Crystal record: GdCo12Si6 (R-3m)

The starting structure is that of YCo12B6 (R-3m), with Y replaced by Gd, and B replaced by Si.

VASP relaxed the atoms and the lattice in PBE+U, with PBE PAW potentials (Si, Co, Gd), a 520 eV cutoff, Gaussian smearing of 0.1 eV, U = 6 eV on Gd f and 5×5×5 k-points along the computed cell's own vectors. The spins are collinear and spin–orbit coupling is left out, so no moment has an orbital part. An atom's moment is the part within a sphere round it, so the atoms' moments needn't add up to the cell's. In a test, such moments on V to Ni lay typically 0.2 to 0.4 μB from measured ordered moments. In a test, a search of spin orders like the one below ended with antiparallel spins for three in four known antiferromagnets, and with parallel ones for seven in eight ferromagnets.

Computing times, on virtual CPUs of a shared server
Method | k-points | Work | Runs | Total CPU time
PBE+U (VASP) | 5×5×5 | 1 cell of 19 atoms, relaxed | 4 | 11 h
A total includes any relaxation, mostly from another method's geometry, and further runs for band edges, spin states, other properties or references, whose cells and meshes can differ.

The PBE+U formation energy is against the pure elements, each relaxed by the same method, and has no fitted corrections. In a test on known compounds, such values lay typically 0.05 eV per atom from measured enthalpies, and over 0.18 in one case of ten. It doesn't show whether the crystal is stable against other compounds.

Net spin moment of the 19-atom cell: PBE+U gives 0.91 μB
Formation energy: PBE+U gives −0.363 eV/atom
Volume: PBE+U gives 12.58 Å³ per atom

In PBE+U the state given has antiparallel spins that don't cancel, and no gap or one of under 0.1 eV. Its spins started with sizes of 2.5 μB on Co and 7 μB on Gd. The crystal was first relaxed from a start with the spin of Gd opposed to those of the 3d metals, and two other patterns of signs were then tried at that geometry. The first state is the one given. The nearest other had parallel spins, with a net moment of 13.07 μB for this cell, and lay 5 meV per atom of Co or Gd above it. So small a difference leaves the true order open. The relaxation kept the symmetry of the atoms and their starting spins. Any distortions of under 0.02 Å were then averaged out.

The crystal is trigonal (R-3m). Its 19-atom cell in fractional coordinates:
a, b, c = 6.5, 6.5, 6.5 Å; α, β, γ = 105.21°, 105.21°, 105.21°
Si 0.3085 0.7573 0.7573
Si 0.7573 0.3085 0.7573
Si 0.7573 0.7573 0.3085
Si 0.6915 0.2427 0.2427
Si 0.2427 0.6915 0.2427
Si 0.2427 0.2427 0.6915
Co 0.8708 0.5 0.1292
Co 0.1292 0.8708 0.5
Co 0.5 0.1292 0.8708
Co 0.8708 0.1292 0.5
Co 0.5 0.8708 0.1292
Co 0.1292 0.5 0.8708
Co 0.8208 0.5602 0.5602
Co 0.5602 0.8208 0.5602
Co 0.5602 0.5602 0.8208
Co 0.1792 0.4398 0.4398
Co 0.4398 0.1792 0.4398
Co 0.4398 0.4398 0.1792
Gd 0 0 0

Spin moments in μB, in the same order of atoms:
PBE+U: 0.02 0.02 0.02 0.02 0.02 0.02 −0.24 −0.24 −0.24 −0.24 −0.24 −0.24 −0.91 −0.91 −0.91 −0.91 −0.91 −0.91 6.95